Relaxed structures: NiCo2SiGe

In strained NiCo2SiGe, one Ni atom in 6 was replaced by Fe or Cu. All runs used one cell of 30 atoms, in which the atoms and the lattice normal to the strained plane relaxed.

NiCo2SiGe (P-6m2), under +1.5% of biaxial strain in the (0001) plane (on the ordered crystal's own axes), relaxed in PBE (VASP):
{"group": "P-6m2", "cell": {"a": 3.846, "c": 4.938}, "sites": [["Co", "2i", "2/3", "1/3", 0.2474], ["Ge", "1a", 0, 0, 0], ["Ni", "1b", 0, 0, 0.5], ["Si", "1d", "1/3", "2/3", 0.5]]}

Fe substituting for Ni in NiCo2SiGe (P-6m2), under +1.5% of biaxial strain in the (0001) plane (on the ordered crystal's own axes), 1 in 6, spin-polarized, relaxed in PBE (VASP):
{"group": "P-62m", "cell": {"a": 6.662, "c": 9.802}, "sites": [["Co", "6i", 0, 0.6647, 0.1269], ["Co", "6i", 0, 0.6668, 0.3725], ["Fe", "1a", 0, 0, 0], ["Ge", "2e", 0, 0, 0.2481], ["Ge", "4h", "1/3", "2/3", 0.2503], ["Ni", "1b", 0, 0, 0.5], ["Ni", "2c", "1/3", "2/3", 0], ["Ni", "2d", "1/3", "2/3", 0.5], ["Si", "3f", 0, 0.3351, 0], ["Si", "3g", 0, 0.3332, 0.5]]}

Cu substituting for Ni in NiCo2SiGe (P-6m2), under +1.5% of biaxial strain in the (0001) plane (on the ordered crystal's own axes), 1 in 6, spin-polarized, relaxed in PBE (VASP):
{"group": "P-62m", "cell": {"a": 6.662, "c": 9.861}, "sites": [["Co", "6i", 0, 0.6654, 0.3736], ["Co", "6i", 0, 0.6714, 0.1271], ["Cu", "1a", 0, 0, 0], ["Ge", "2e", 0, 0, 0.2547], ["Ge", "4h", "1/3", "2/3", 0.2496], ["Ni", "1b", 0, 0, 0.5], ["Ni", "2c", "1/3", "2/3", 0], ["Ni", "2d", "1/3", "2/3", 0.5], ["Si", "3f", 0, 0.3395, 0], ["Si", "3g", 0, 0.3333, 0.5]]}
